Computed properties of ZrSHBr (R3m)

The starting structure is a calculated one from the Alexandria database (agm005189476).

Our DFT code relaxed the cell in r2SCAN+D3(BJ), with our DFT code's soft PAW datasets, plane waves to 500 eV, Gaussian smearing of 0.02 eV. That geometry also served for the hybrid HSE06+D3(BJ) (VASP). A copy was also relaxed with rVV10 (our DFT code).

Computing times, on virtual CPUs of a shared AMD EPYC server
Method | k-points | One run
r2SCAN+D3(BJ) (our DFT code) | 9×9×9 | 40 s on 1 CPU
r2SCAN+D3(BJ) (VASP) | 9×9×9 | not given
rVV10 (our DFT code) | 9×9×9 | 25 s on 1 CPU
r2SCAN+D3(BJ)-ATM (our DFT code) | 9×9×9 | 21 s on 1 CPU
HSEsol (VASP) | 5×5×5 | not given
HSE06+D3(BJ) (VASP) | 5×5×5 | not given
One run is the wall time to compute the 4-atom cell from scratch, at fixed geometry with those k-points, plus any analysis of its bands, orbitals and charges, which differs between methods.

The formation energy's elemental references include the Br2 molecule and the S8 molecule.

Band gap (eV): r2SCAN+D3(BJ) gives 2.31, HSE06+D3(BJ) gives 2.84, rVV10 gives 1.93
Formation energy (eV/atom): r2SCAN+D3(BJ) gives −1.511, rVV10 gives −1.371
Volume per atom (Å³): r2SCAN+D3(BJ) gives 17.96, rVV10 gives 18.39
Bulk modulus (GPa): rVV10 gives 46
Harmonic-mean electron mass (m_e): r2SCAN+D3(BJ) gives 0.925, rVV10 gives 0.873
Harmonic-mean hole mass (m_e): r2SCAN+D3(BJ) gives 1.04, rVV10 gives 1.14

In r2SCAN+D3(BJ) the gap is indirect; the valence edge is mainly S p; the conduction edge is mainly Zr d.

At 0 K, rVV10 finds no imaginary vibration at the zone centre.

data_ZrSHBr
_symmetry_space_group_name_H-M 'R3m'
_symmetry_Int_Tables_number 160
_cell_length_a 3.546
_cell_length_b 3.546
_cell_length_c 19.787
_cell_angle_alpha 90
_cell_angle_beta 90
_cell_angle_gamma 120
loop_
_atom_site_label
_atom_site_fract_x
_atom_site_fract_y
_atom_site_fract_z
H1 0 0 0.3394
S1 0 0 0.5873
Br1 0 0 0.7647
Zr1 0 0 0.9997